Relaxed structures: CrGa

In CrGa, every Cr atom was replaced by Mn, Mo or W. Each began in the structure of CrGa, and the atoms and the lattice relaxed within its symmetry.

CrGa (I-4m2), spin-polarized, unstable to distortion according to a learned potential, relaxed in PBEsol (GPAW):
{"group": "I-4m2", "cell": {"a": 3.546, "c": 18.135}, "sites": [["Cr", "4e", 0, 0, 0.3127], ["Cr", "4f", 0, 0.5, 0.5602], ["Ga", "4e", 0, 0, 0.1765], ["Ga", "4f", 0, 0.5, 0.0768]]}

MnGa (I-4m2), spin-polarized, not the ground state, unstable to distortion according to a learned potential, relaxed in PBEsol (GPAW):
{"group": "I-4m2", "cell": {"a": 3.53, "c": 17.854}, "sites": [["Ga", "4e", 0, 0, 0.1783], ["Ga", "4f", 0, 0.5, 0.073], ["Mn", "4e", 0, 0, 0.3149], ["Mn", "4f", 0, 0.5, 0.5655]]}

MoGa (I41/amd), relaxed in PBEsol (GPAW):
{"group": "I4_1/amd", "origin": 2, "cell": {"a": 3.558, "c": 19.187}, "sites": [["Ga", "8e", 0, 0.25, 0.2054], ["Mo", "8e", 0, 0.25, 0.0716]]}

WGa (I41/amd), unstable to distortion according to a learned potential, relaxed in PBEsol (GPAW):
{"group": "I4_1/amd", "origin": 2, "cell": {"a": 3.568, "c": 19.137}, "sites": [["Ga", "8e", 0, 0.25, 0.2065], ["W", "8e", 0, 0.25, 0.0726]]}

MoGa (I41/amd), held on the lattice of CrGa, relaxed in PBEsol (GPAW):
{"group": "I4_1/amd", "origin": 2, "cell": {"a": 3.546, "c": 18.134}, "sites": [["Ga", "8e", 0, 0.25, 0.2051], ["Mo", "8e", 0, 0.25, 0.0694]]}
